Relaxed structures: Cd4S3Se

Biaxial strain was applied to Cd4S3Se in the (0001) plane. Positive strain is tensile. Indices refer to the conventional cell of the ordered crystal (R3m). On the cubic axes of the simpler crystal in which S and Se aren't told apart, (0001) is of the type {111}. The atoms and the rest of the lattice relaxed, so that the only stress is the imposed one.

Cd4S3Se (R3m), -1% biaxial strain in the (0001) plane, relaxed in PBE (VASP):
{"group": "R3m", "cell": {"a": 4.198, "c": 83.894}, "sites": [["Cd", "3a", 0, 0, 0.1247], ["Cd", "3a", 0, 0, 0.2506], ["Cd", "3a", 0, 0, 0.373], ["Cd", "3a", 0, 0, 0.5024], ["Cd", "3a", 0, 0, 0.6247], ["Cd", "3a", 0, 0, 0.7507], ["Cd", "3a", 0, 0, 0.8764], ["Cd", "3a", 0, 0, 0.9989], ["S", "3a", 0, 0, 0.0295], ["S", "3a", 0, 0, 0.2812], ["S", "3a", 0, 0, 0.5329], ["S", "3a", 0, 0, 0.6553], ["S", "3a", 0, 0, 0.7812], ["S", "3a", 0, 0, 0.907], ["Se", "3a", 0, 0, 0.1566], ["Se", "3a", 0, 0, 0.4049]]}

Cd4S3Se (R3m), +1% biaxial strain in the (0001) plane, relaxed in PBE (VASP):
{"group": "R3m", "cell": {"a": 4.283, "c": 82.516}, "sites": [["Cd", "3a", 0, 0, 0.0014], ["Cd", "3a", 0, 0, 0.1239], ["Cd", "3a", 0, 0, 0.2497], ["Cd", "3a", 0, 0, 0.3756], ["Cd", "3a", 0, 0, 0.4979], ["Cd", "3a", 0, 0, 0.6273], ["Cd", "3a", 0, 0, 0.7497], ["Cd", "3a", 0, 0, 0.8756], ["S", "3a", 0, 0, 0.0927], ["S", "3a", 0, 0, 0.2185], ["S", "3a", 0, 0, 0.3444], ["S", "3a", 0, 0, 0.4668], ["S", "3a", 0, 0, 0.7185], ["S", "3a", 0, 0, 0.9702], ["Se", "3a", 0, 0, 0.5948], ["Se", "3a", 0, 0, 0.843]]}

Cd4S3Se (R3m), +2% biaxial strain in the (0001) plane, relaxed in PBE (VASP):
{"group": "R3m", "cell": {"a": 4.325, "c": 81.852}, "sites": [["Cd", "3a", 0, 0, 0.1243], ["Cd", "3a", 0, 0, 0.2501], ["Cd", "3a", 0, 0, 0.3726], ["Cd", "3a", 0, 0, 0.5019], ["Cd", "3a", 0, 0, 0.6243], ["Cd", "3a", 0, 0, 0.7502], ["Cd", "3a", 0, 0, 0.876], ["Cd", "3a", 0, 0, 0.9984], ["S", "3a", 0, 0, 0.0299], ["S", "3a", 0, 0, 0.2816], ["S", "3a", 0, 0, 0.5333], ["S", "3a", 0, 0, 0.6558], ["S", "3a", 0, 0, 0.7816], ["S", "3a", 0, 0, 0.9075], ["Se", "3a", 0, 0, 0.1571], ["Se", "3a", 0, 0, 0.4054]]}

Cd4S3Se (R3m), +2% biaxial strain in the (0001) plane, other dimensions held, relaxed in PBE (VASP):
{"group": "R3m", "cell": {"a": 4.325, "c": 83.198}, "sites": [["Cd", "3a", 0, 0, 0.1244], ["Cd", "3a", 0, 0, 0.2503], ["Cd", "3a", 0, 0, 0.3728], ["Cd", "3a", 0, 0, 0.502], ["Cd", "3a", 0, 0, 0.6244], ["Cd", "3a", 0, 0, 0.7503], ["Cd", "3a", 0, 0, 0.8761], ["Cd", "3a", 0, 0, 0.9986], ["S", "3a", 0, 0, 0.0298], ["S", "3a", 0, 0, 0.2815], ["S", "3a", 0, 0, 0.5331], ["S", "3a", 0, 0, 0.6556], ["S", "3a", 0, 0, 0.7815], ["S", "3a", 0, 0, 0.9073], ["Se", "3a", 0, 0, 0.157], ["Se", "3a", 0, 0, 0.4053]]}
